Relaxed structures: InAs

In strained InAs, one As atom in 18 was replaced by C, O or S. All runs used one cell of 36 atoms, in which the atoms and the lattice normal to the strained plane relaxed.

InAs (P63mc), under -2% of biaxial strain in the (0001) plane, relaxed in PBEsol (VASP):
{"group": "P6_3mc", "cell": {"a": 4.213, "c": 7.153}, "sites": [["As", "2b", "1/3", "2/3", 0.8742], ["In", "2b", "1/3", "2/3", 0.5058]]}

C substituting for As in InAs (P63mc), under -2% of biaxial strain in the (0001) plane, 1 in 18, relaxed in PBEsol (VASP):
{"group": "R3m", "cell": {"a": 12.638, "c": 21.1}, "sites": [["As", "3a", 0, 0, 0.4038], ["As", "3a", 0, 0, 0.7353], ["As", "9b", 0.107, 0.2139, 0.9056], ["As", "9b", 0.1093, 0.5547, 0.2366], ["As", "9b", 0.1097, 0.2193, 0.2318], ["As", "18c", 0.0017, 0.3293, 0.0703], ["C", "3a", 0, 0, 0.0707], ["In", "3a", 0, 0, 0.28], ["In", "3a", 0, 0, 0.6112], ["In", "3a", 0, 0, 0.9661], ["In", "9b", 0.0951, 0.1901, 0.1056], ["In", "9b", 0.1097, 0.5549, 0.1126], ["In", "9b", 0.1109, 0.2218, 0.7803], ["In", "18c", 0.0029, 0.3359, 0.9455]]}

O substituting for As in InAs (P63mc), under -2% of biaxial strain in the (0001) plane, 1 in 18, spin-polarized, relaxed in PBEsol (VASP):
{"group": "R3m", "cell": {"a": 12.638, "c": 21.126}, "sites": [["As", "3a", 0, 0, 0.4034], ["As", "3a", 0, 0, 0.7358], ["As", "9b", 0.1082, 0.2164, 0.9072], ["As", "9b", 0.1091, 0.2182, 0.2319], ["As", "9b", 0.1105, 0.5553, 0.2362], ["As", "18c", 0.0045, 0.3368, 0.7364], ["In", "3a", 0, 0, 0.2805], ["In", "3a", 0, 0, 0.6115], ["In", "3a", 0, 0, 0.9623], ["In", "9b", 0.0992, 0.1983, 0.106], ["In", "9b", 0.1099, 0.2197, 0.7816], ["In", "9b", 0.1106, 0.5553, 0.1127], ["In", "18c", 0.0011, 0.332, 0.2783], ["O", "3a", 0, 0, 0.071]]}

S substituting for As in InAs (P63mc), under -2% of biaxial strain in the (0001) plane, 1 in 18, relaxed in PBEsol (VASP):
{"group": "R3m", "cell": {"a": 12.638, "c": 21.389}, "sites": [["As", "3a", 0, 0, 0.4025], ["As", "3a", 0, 0, 0.7363], ["As", "9b", 0.1104, 0.5552, 0.5712], ["As", "9b", 0.1105, 0.2211, 0.2354], ["As", "9b", 0.1107, 0.2214, 0.5688], ["As", "18c", 0.0007, 0.3352, 0.4024], ["In", "3a", 0, 0, 0.2799], ["In", "3a", 0, 0, 0.6129], ["In", "3a", 0, 0, 0.9458], ["In", "9b", 0.1094, 0.5547, 0.7789], ["In", "9b", 0.1104, 0.2208, 0.7811], ["In", "9b", 0.1111, 0.2221, 0.4459], ["In", "18c", 0.0017, 0.3345, 0.2792], ["S", "3a", 0, 0, 0.0695]]}
